Computed properties of Ga4AlSb4As (Imm2)

This crystal was modelled from Ga4AlP4As (Imm2; itself made from GaP by substitution) by replacing P by Sb.

Our DFT code relaxed the cell in r2SCAN, with our DFT code's soft PAW datasets, plane waves to 500 eV, Gaussian smearing of 0.1 eV. That geometry also served for the hybrid HSE06 (our DFT code). A copy was also relaxed with PBEsol (VASP) and r2SCAN+SOC (our DFT code).

Computing times, on virtual CPUs of a shared AMD EPYC server
Method | k-points | One run
r2SCAN (our DFT code) | 6×6×6 | 2.2 min on 1 CPU
r2SCAN (VASP) | 6×6×6 | not given
PBEsol (VASP) | 6×6×6 | not given
r2SCAN+SOC (our DFT code) | 6×6×6 | 2.1 min on 4 CPUs
rMS-RPBEl (VASP) | 6×6×6 | not given
TPSSh (VASP) | 3×3×3 | not given
HSE06 (our DFT code) | 6×6×6 | 2.1 min on 12 CPUs
One run is the wall time to compute the 10-atom cell from scratch, at fixed geometry with those k-points, plus any analysis of its bands, orbitals and charges, which differs between methods.

Method | Band gap (eV) | Formation energy (eV/atom) | Volume per atom (Å³) | Harmonic-mean hole mass (m_e)
r2SCAN | 0.58 | −0.261 | 27.71 | 0.10
HSE06 | 0.92 | n/a | n/a | 0.11
PBEsol | 0.18 | −0.135 | 27.53 | n/a
r2SCAN+SOC | 0.38 | −0.260 | 27.71 | 0.07

In r2SCAN the gap is nearly direct; the valence edge is mainly Sb p. Local-orbital PBEsol in the program CP2K has no result, as it failed a test of convergence.

At 0 K, the machine-learned potential PET-OMat-S finds no imaginary vibration in a supercell of 40 atoms.

The crystal is orthorhombic, Imm2 (No. 44), with a = 4.284 Å, b = 4.285 Å, c = 30.188 Å. Its sites are Al 2a (0, 0, 0.2028); Sb 2b (1/2, 0, 0.2546), 2b (0, 1/2, 0.1508), 2b (1/2, 0, 0.0483), 2b (1/2, 0, 0.4460); Ga 2a (0, 0, 0.9971), 2a (0, 0, 0.3949), 2a (0, 0, 0.8059), 2a (0, 0, 0.5994); As 2b (0, 1/2, 0.3504). Al has 4 Sb at 2.65 to 2.66 Å.